Computed properties of AuInS2 (I-42d)

This crystal was derived from AgInS2 (I-42d) by replacing Ag by Au.

Method
We optimised the atoms and lattice with plane-wave r2SCAN in VASP, keeping the symmetry. We then ran the hybrid HSE06 (VASP) on the result. For comparison we relaxed it with PBEsol (GPAW) and the machine-learned potential PET-OMat-S.

Computing times, on virtual CPUs of a shared Intel Xeon server
Method | k-points | One run
r2SCAN (VASP) | 7×7×7 | not given
r2SCAN (GPAW) | 7×7×7 | 4.8 min on 4 CPUs
PBEsol (GPAW) | 7×7×7 | 3.4 min on 2 CPUs
revTPSS (VASP) | 7×7×7 | not given
OFR2 (VASP) | 7×7×7 | not given
HSE06 (VASP) | 4×4×4 | not given
PET-OMat-S | n/a | under 1 s on 1 CPU
One run is the wall time to compute the 8-atom cell from scratch, at fixed geometry with those k-points, plus any analysis of its bands, orbitals and charges, which differs between methods.

A machine-learned potential finds that this structure, once disturbed, distorts and gains at least 88 meV per atom. The formation energy's elemental references include the S8 molecule.

Properties
Band gap (eV): r2SCAN gives 0.00, HSE06 gives 0.33, PBEsol gives 0.00
Formation energy (eV/atom): r2SCAN gives −0.396, PBEsol gives −0.303, PET-OMat-S gives −0.295
Volume per atom (Å³): r2SCAN gives 24.12, PBEsol gives 23.70, PET-OMat-S gives 24.86

It has no band gap in r2SCAN.

Stability
At 0 K, PET-OMat-S finds it unstable, with imaginary vibration at the zone centre (down to 32i cm⁻¹).

Structure
data_AuInS2
_symmetry_space_group_name_H-M 'I-42d'
_symmetry_Int_Tables_number 122
_cell_length_a 5.796
_cell_length_b 5.796
_cell_length_c 11.488
_cell_angle_alpha 90
_cell_angle_beta 90
_cell_angle_gamma 90
loop_
_atom_site_label
_atom_site_fract_x
_atom_site_fract_y
_atom_site_fract_z
S1 0.25 0.2472 0.375
Au1 0 0 0
In1 0 0 0.5

In has 4 S at 2.49 Å; Au has 4 S at 2.51 Å.